Relaxed structures: InMnO3

The amount of Sn in InMnO3 was varied, by putting it in place of one Mn atom in cells of 40 and 20 atoms. In each cell the atoms and the lattice relaxed.

Sn substituting for Mn in InMnO3 (P63/mmc), 12.5% Sn, spin-polarized, not the ground state, relaxed in PBEsol:
{"group": "P-6m2", "cell": {"a": 6.797, "c": 11.812}, "sites": [["In", "2i", "2/3", "1/3", 0.2506], ["In", "6n", 0.168, 0.3361, 0.2556], ["Mn", "1d", "1/3", "2/3", 0.5], ["Mn", "3j", 0.5028, 0.0056, 0], ["Mn", "3k", 0.335, 0.1675, 0.5], ["O", "1e", "2/3", "1/3", 0], ["O", "1f", "2/3", "1/3", 0.5], ["O", "2g", 0, 0, 0.1736], ["O", "2h", "1/3", "2/3", 0.3388], ["O", "3j", 0.1689, 0.3377, 0], ["O", "3k", 0.1667, 0.3333, 0.5], ["O", "6n", 0, 0.5, 0.1651], ["O", "6n", 0.3352, 0.1676, 0.3385], ["Sn", "1a", 0, 0, 0]]}

Sn substituting for Mn in InMnO3 (P63/mmc), 25% Sn, spin-polarized, not the ground state, relaxed in PBEsol:
20
Lattice="3.4421 0 0 -1.7211 2.981 0 0 0 23.6065" pbc="T T T"
O 1.721 0.994 0.819
O 0 0 2.951
Sn 1.721 0.994 2.951
O 1.721 0.994 5.083
In 0 0 6.183
O 0 1.987 7.088
O 0 0 8.968
Mn 0 1.987 9.009
O 0 1.987 10.896
In 0 0 11.891
O 1.721 0.994 12.854
O 0 0 14.754
Mn 1.721 0.994 14.754
O 1.721 0.994 16.654
In 0 0 17.618
O 0 1.987 18.612
O 0 0 20.54
Mn 0 1.987 20.499
O 0 1.987 22.42
In 0 0 23.325
